Computed properties of Pb5ZnS6 (C2/m)

The starting structure is that of PbS (Fm-3m), with 1/6 of the Pb replaced by Zn in one ordered arrangement.

Structure relaxed by HSE06 in the program VASP. Also run on that structure: G0W0@r2SCAN (VASP). Relaxed separately: r2SCAN (VASP).

Computing times, on virtual CPUs of a shared AMD EPYC server
Method | k-points | One run
HSE06 (VASP) | 3×2×3 | 6.3 min on 16 CPUs
r2SCAN (VASP) | 7×4×7 | 4.4 min on 16 CPUs
MS1 (VASP) | 7×4×7 | 7.6 min on 8 CPUs
mBJ (VASP) | 7×4×7 | 5.1 min on 6 CPUs
G0W0@r2SCAN (VASP) | 4×2×4 | 67 min on 16 CPUs
One run is the wall time to compute the 12-atom cell from scratch, at fixed geometry with those k-points, plus any analysis of its bands, orbitals and charges, which differs between methods. Semilocal runs correct the energies, forces and stresses of HSE06 (VASP) for a coarse k-mesh, and a single run's time leaves them out.

A machine-learned potential finds that this structure, once disturbed, distorts and gains at least 20 meV per atom. The G0W0@r2SCAN gap is rough, as its basis and k-mesh aren't fully converged. Spin-orbit coupling is left out of the properties listed below, though the crystal holds Pb. The formation energy's elemental references include the S8 molecule. The HSE06 k-mesh is coarse, which can put its gap about 0.1 eV off.

The crystal is monoclinic (C2/m). Its primitive cell in POSCAR format:
Pb5ZnS6
1.0
0 4.1935 0
-2.1259 0 8.0817
9.0617 -2.0967 -0.2434
S Zn Pb
6 1 5
Direct
0.3675 0.4141 0.7351
0.0061 0.2584 0.0123
0.6691 0.1082 0.3382
0.3309 0.8918 0.6618
0.9939 0.7416 0.9877
0.6325 0.5859 0.2649
0.5 0.5 0
0.1603 0.3461 0.3205
0.8404 0.1646 0.6808
0.5 0 0
0.1596 0.8354 0.3192
0.8397 0.6539 0.6795

Band gap (eV): HSE06 gives 1.34, G0W0@r2SCAN gives 1.23, r2SCAN gives 1.06
Formation energy (eV/atom): HSE06 gives −0.538, r2SCAN gives −0.647
Volume per atom (Å³): HSE06 gives 25.41, r2SCAN gives 25.39
Harmonic-mean electron mass (m_e): r2SCAN gives 0.212

PBEsol in the program VASP disagrees on the band gap, giving 0.61 eV. Local-orbital LDA in the program GPAW disagrees on the band gap, giving 0.70 eV.

At 0 K, the machine-learned potential PET-MAD-S 1.6 finds it unstable, with imaginary vibration at the zone centre (down to 107i cm⁻¹).